Relaxed structures: W2Se3Te

The amount of I in W2Se3Te was varied, by putting it in place of one Se atom (site 1 of 3) in cells of 24 and 12 atoms. In each cell the atoms and the lattice relaxed.

I substituting for Se (site 1 of 3) in W2Se3Te (Pmn21), 8.33% I, relaxed in PBE+D3(BJ) (GPAW):
24
Lattice="-3.338 -0.0276 -5.7687 3.338 -0.0276 -5.7687 0 -13.2292 -0.0637" pbc="T T T"
Te 0.003 -8.581 -9.683
Se -0.004 -5.033 -9.687
W -0.049 -13.215 -9.609
W 0.008 -6.678 -7.761
Se -0.001 -11.531 -7.713
Se 0.003 -1.669 -7.646
W -1.669 -13.216 -6.81
W 1.669 -13.226 -6.755
Se -1.669 -8.317 -6.791
Se 1.669 -8.325 -6.788
Te -1.669 -4.768 -6.833
Te 1.669 -4.752 -6.812
W 1.669 -6.653 -4.885
W -1.669 -6.646 -4.883
Se -1.669 -11.597 -4.844
Se 1.669 -11.524 -4.847
Se 1.669 -1.66 -4.758
I -1.669 -1.941 -4.748
Te -0.003 -8.553 -3.915
Se 0.004 -5.006 -3.918
W 0.049 -13.187 -3.84
W -0.008 -6.651 -1.992
Se 0.001 -11.504 -1.944
Se -0.003 -1.641 -1.878

I substituting for Se (site 1 of 3) in W2Se3Te (Pmn21), 16.7% I, relaxed in PBE+D3(BJ) (GPAW):
12
Lattice="-3.3461 0 0 0 -0.0975 -5.7597 0 -13.4846 -0.2215" pbc="T T T"
W -1.673 -6.866 -5.003
Se -1.673 -11.73 -4.94
I -1.673 -2.092 -4.689
W 0 -13.427 -4.101
Te 0 -8.751 -3.999
Se 0 -5.228 -4.046
Se 0 -11.792 -2.101
W 0 -6.829 -2.092
Se 0 -1.518 -1.835
Te -1.673 -4.884 -1.197
Se -1.673 -8.467 -1.117
W -1.673 -13.393 -0.987
